Mn4Rh3AuSb4 (P-43m)

Mn4Rh3AuSb4 was built from MnRhSb (F-43m) by replacing 25% of the Rh by Au in an ordered pattern.

Method
VASP relaxed the cell in PBEsol, with PBE PAW potentials (Mn_pv, Rh_pv, Sb, Au), a 500 eV cutoff, Gaussian smearing of 0.1 eV. A copy was also relaxed with the machine-learned potential SevenNet-l3i5 and LAK (VASP).

Computing times, on virtual CPUs of a shared Intel Xeon server
Method | k-points | One run
PBEsol (VASP) | 5×5×5 | not given
LAK (VASP) | 5×5×5 | not given
SevenNet-l3i5 | n/a | under 1 s on 1 CPU
PBEsol+DMFT (w2dynamics) | 6×6×6 | 13 min on 8 CPUs
One run is the wall time to compute the 12-atom cell from scratch, at fixed geometry with those k-points, plus any analysis of its bands, orbitals and charges, which differs between methods. DMFT's k-points and times are for primitive cells, which can have fewer atoms, and one run covers its bands and all the iterations of its loop.

The formation energy's elemental references include antiferromagnetic fcc Mn. The orbital moments come from the runs for the magnetic anisotropy, which add spin-orbit coupling to each method's collinear density on a finer k-mesh than the one listed (in the first method, 7×7×7), with the spins along a cube axis. The element is Mn. Such a moment is a mean over its atoms, is positive along an atom's spin, and counts only what lies near the atom, in a way that differs between programs. In tests, PBEsol's were about right for Ni, but 25 to 40% below the measured ones for Fe and Co. The spins were started parallel, and another order may lie lower.

Structure
The crystal is cubic, P-43m (No. 215), with a = 6.078 Å. Its sites are Mn 4e (0.253, 0.253, 0.747); Au 1a (0, 0, 0); Rh 3c (0, 1/2, 1/2); Sb 4e (0.259, 0.259, 0.259).

Properties
Formation energy (eV/atom): PBEsol gives −0.153, SevenNet-l3i5 gives −0.233, LAK gives −0.418
Spin moment per atom (μB): PBEsol gives 1.20, LAK gives 1.32
Volume per atom (Å³): PBEsol gives 18.71, SevenNet-l3i5 gives 19.66, LAK gives 20.65
Orbital moment of the most magnetic element (μB): PBEsol gives 0.029

It has no band gap in PBEsol, and the states at the Fermi level are mainly Mn d and Rh d. Dynamical mean-field theory (PBEsol+DMFT in w2dynamics; U = 6 eV and J = 0.76 eV on Mn d; U = 4.5 eV and J = 0.67 eV on Rh d; a static U of 2 eV on Sb p) describes the paramagnet at 600 K. Such results depend on U and J, and some true Mott insulators stay metals. The paramagnet is a bad metal, in which d electrons of Mn scatter too strongly to form quasiparticles, so it has no mass enhancement. It has unscreened d moments of up to 3.8 μB.

Stability
At 0 K, SevenNet-l3i5 finds no imaginary vibration at the zone centre. Its PBEsol energy of mixing from MnRhSb and MnAuSb in the F-43m structure is −24 meV/atom.